Relaxed structures: ScTiPd6

In ScTiPd6, a fraction x of the Pd atoms was replaced by Ni. Every composition used one cell of 16 atoms with 12 of these sites, and the atoms and the lattice relaxed.

ScTiNi2Pd4 (P-4m2), relaxed in r2SCAN (VASP):
{"group": "P-4m2", "cell": {"a": 3.826, "c": 7.763}, "sites": [["Ni", "2g", 0, 0.5, 0.7361], ["Pd", "1b", 0.5, 0.5, 0], ["Pd", "1c", 0.5, 0.5, 0.5], ["Pd", "2g", 0, 0.5, 0.2563], ["Sc", "1a", 0, 0, 0], ["Ti", "1d", 0, 0, 0.5]]}

ScTiNi2Pd4 (P-4m2), relaxed in PBEsol (VASP):
{"group": "P-4m2", "cell": {"a": 3.798, "c": 7.693}, "sites": [["Ni", "2g", 0, 0.5, 0.7369], ["Pd", "1b", 0.5, 0.5, 0], ["Pd", "1c", 0.5, 0.5, 0.5], ["Pd", "2g", 0, 0.5, 0.2562], ["Sc", "1a", 0, 0, 0], ["Ti", "1d", 0, 0, 0.5]]}

Sc2Ti2Ni7Pd5 (I-42m), relaxed in PBEsol (VASP):
{"group": "I-42m", "cell": {"a": 5.278, "c": 15.04}, "sites": [["Ni", "2a", 0, 0, 0], ["Ni", "4e", 0, 0, 0.2515], ["Ni", "8i", 0.2488, 0.2488, 0.1204], ["Pd", "2b", 0, 0, 0.5], ["Pd", "8i", 0.2445, 0.2445, 0.8762], ["Sc", "4d", 0, 0.5, 0.25], ["Ti", "4c", 0, 0.5, 0]]}

ScTiNi5Pd (P4/mmm), relaxed in r2SCAN (VASP):
{"group": "P4/mmm", "cell": {"a": 3.699, "c": 7.307}, "sites": [["Ni", "1c", 0.5, 0.5, 0], ["Ni", "4i", 0, 0.5, 0.2512], ["Pd", "1d", 0.5, 0.5, 0.5], ["Sc", "1a", 0, 0, 0], ["Ti", "1b", 0, 0, 0.5]]}

ScTiNi5Pd (P4/mmm), relaxed in PBEsol (VASP):
{"group": "P4/mmm", "cell": {"a": 3.676, "c": 7.266}, "sites": [["Ni", "1c", 0.5, 0.5, 0], ["Ni", "4i", 0, 0.5, 0.2515], ["Pd", "1d", 0.5, 0.5, 0.5], ["Sc", "1a", 0, 0, 0], ["Ti", "1b", 0, 0, 0.5]]}

ScTiNi6 (P4/mmm), relaxed in r2SCAN (VASP):
{"group": "P4/mmm", "cell": {"a": 3.623, "c": 7.246}, "sites": [["Ni", "1c", 0.5, 0.5, 0], ["Ni", "1d", 0.5, 0.5, 0.5], ["Ni", "4i", 0, 0.5, 0.2605], ["Sc", "1a", 0, 0, 0], ["Ti", "1b", 0, 0, 0.5]]}

ScTiNi6 (P4/mmm), relaxed in PBEsol (VASP):
{"group": "P4/mmm", "cell": {"a": 3.602, "c": 7.209}, "sites": [["Ni", "1c", 0.5, 0.5, 0], ["Ni", "1d", 0.5, 0.5, 0.5], ["Ni", "4i", 0, 0.5, 0.2602], ["Sc", "1a", 0, 0, 0], ["Ti", "1b", 0, 0, 0.5]]}
